Crystal record: Ga4Al4N7As (Cm)

Ga4Al4N7As was derived from Ga4Al4N7P (Cm; itself made from GaN by substitution) by replacing P by As.

Method
We optimised the atoms and lattice with plane-wave PBEsol in VASP, keeping the symmetry. For comparison we relaxed it with the machine-learned potential PET-OMat-S.

Computing times, on virtual CPUs of a shared server
Method | k-points | One run
PBEsol (VASP) | 10×6×10 | 3 min on 12 CPUs
PET-OMat-S | n/a | under 1 s on 1 CPU
One run is the wall time to compute the 16-atom cell from scratch, at fixed geometry with those k-points, plus any analysis of its bands, orbitals and charges, which differs between methods.

The density of states is a broadened average over interpolated bands, and can be 20% or more from the value at the Fermi level itself.

Structure
The crystal is monoclinic (Cm). Its primitive cell in fractional coordinates:
a, b, c = 3.225, 5.65, 11.127 Å; α, β, γ = 75.07°, 98.33°, 90°
N 0.727 0.5945 0.454
N 0.227 0.122 0.4539
N 0.0953 0.5639 0.1906
N 0.4625 0.862 0.9251
N 0.3458 0.3191 0.6917
N 0.9581 0.3854 0.9162
N 0.8442 0.8229 0.6884
Al 0.1393 0.2385 0.2786
Al 0.2566 0.4121 0.5132
Al 0.3721 0.9554 0.7441
Al 0.8697 0.4691 0.7394
As 0.5898 0.0733 0.1796
Ga 0.6322 0.6644 0.2644
Ga 0.7519 0.9145 0.5038
Ga 0.4805 0.187 0.961
Ga 0.998 0.6658 0.996

Properties
Property | Method and value
Formation energy (eV/atom) | PBEsol gives −0.803, PET-OMat-S gives −0.748
Volume per atom (Å³) | PBEsol gives 12.10, PET-OMat-S gives 12.39
Bulk modulus (GPa) | PET-OMat-S gives 148
Density of states within 0.4 eV of E_F (states/eV per atom) | PBEsol gives 0.04

It has no band gap in PBEsol.

Stability
At 0 K, PET-OMat-S finds no imaginary vibration in a supercell of 32 atoms.